Computed properties of Ca2HfRuO6 (P4/mmm)

This crystal was modelled from Sr2HfRuO6 (P4/mmm; itself made from SrRuO3 by substitution) by replacing Sr by Ca.

How was it computed?
The geometry is from PBE (VASP, 520 eV cutoff) under symmetry constraints. Values from the machine-learned potential SevenNet-0 follow a separate relaxation.

Computing times, on virtual CPUs of a shared Intel Xeon (Granite Rapids) server
Method | k-points | One run
PBE (VASP) | 8×8×4 | not given
r2SCAN (our DFT code) | 8×8×4 | 1.9 min on 2 CPUs
HSEsol (our DFT code) | 4×4×2 | 4.5 min on 2 CPUs
SevenNet-0 | n/a | under 1 s on 1 CPU
One run is the wall time to compute the 10-atom cell from scratch, at fixed geometry with those k-points, plus any analysis of its bands, orbitals and charges, which differs between methods.

A machine-learned potential finds that this structure, once disturbed, distorts and gains at least 146 meV per atom. The density of states is a broadened average over interpolated bands, and can be 20% or more from the value at the Fermi level itself. In a related crystal, the spin moment per atom and density of states at E_F still moved on a denser k-mesh. Bulk Ca2HfRuO6 was computed with parallel spins. At its relaxed geometry under PBE, one antiparallel start ends about 55 meV per magnetic atom higher, and no other order was tried.

Where are the atoms?
The crystal is tetragonal (P4/mmm). Its primitive cell in POSCAR format:
Ca2HfRuO6
1.0
4.0155 0 0
0 4.0155 0
0 0 8.0234
O Ca Ru Hf
6 2 1 1
Direct
0 0 0.2445
0 0.5 0
0.5 0 0
0 0 0.7555
0 0.5 0.5
0.5 0 0.5
0.5 0.5 0.2393
0.5 0.5 0.7607
0 0 0
0 0 0.5

What does the calculation predict?
Formation energy (eV/atom): PBE gives −2.472, SevenNet-0 gives −2.471
Spin moment per atom (μB): PBE gives 0.20
Volume per atom (Å³): PBE gives 12.94, SevenNet-0 gives 13.00
Density of states at E_F (states/eV per atom): PBE gives 0.26

It has no band gap in PBE, and the states at the Fermi level are mainly Ru d and O p. PBEsol in our DFT code has no result, as its electronic state failed the program's own checks.

What is known of its stability?
At 0 K, SevenNet-0 finds it unstable, with imaginary vibration at the zone centre (down to 135i cm⁻¹).